Crystal record: TlScTi2S6 (Pmm2)

This crystal was modelled from TlGaTi2S6 (Pmm2; itself made from PbTiO3 by substitution) by replacing Ga by Sc.

We optimised the atoms and lattice with plane-wave PBEsol in Quantum ESPRESSO, keeping the symmetry. We then ran the hybrid PBE0 (VASP) on the result. For comparison we relaxed it with the machine-learned potential PET-OMat-S.

Computing times, on virtual CPUs of a shared server
Method | k-points | One run
PBEsol (Quantum ESPRESSO) | 6×3×5 | 2.3 min on 8 CPUs
r2SCAN (GPAW) | 6×3×5 | not given
PBE0 (VASP) | 3×2×3 | not given
PET-OMat-S | n/a | under 1 s on 1 CPU
One run is the wall time to compute the 10-atom cell from scratch, at fixed geometry with those k-points, plus any analysis of its bands, orbitals and charges, which differs between methods.

An atom moved by 1.2 Å as the cell relaxed, so its bonds may not be those that it was built with. The cell's proportions changed by 50% as it relaxed. A machine-learned potential finds that this structure, once disturbed, distorts and gains at least 49 meV per atom. The PBE0 k-mesh misses a band edge, which was reached by a step of 0.63 eV along the PBEsol bands. Spin-orbit coupling is left out of the properties listed below, though the crystal holds Tl. The formation energy's elemental references include the S8 molecule.

The crystal is orthorhombic (Pmm2). Its primitive cell in extended XYZ format, in Å:
10
Lattice="3.8139 0 0 0 9.1912 0 0 0 6.0261" pbc="T T T"
S 1.907 0 1.955
S 0 2.165 3.619
S 1.907 3.057 0.157
S 1.907 4.596 3.135
S 0 7.026 3.619
S 1.907 6.134 0.157
Ti 1.907 2.332 2.289
Ti 1.907 6.859 2.289
Sc 0 4.596 4.912
Tl 0 0 5.707

Band gap (eV): PBEsol gives 0.19, PBE0 gives 1.55
Formation energy (eV/atom): PBEsol gives −1.208, PET-OMat-S gives −1.161
Volume per atom (Å³): PBEsol gives 21.12, PET-OMat-S gives 22.48
Highest TO phonon at Γ (cm⁻¹): PET-OMat-S gives 422

At 0 K, local-orbital PBE in the program CP2K finds it unstable against strain.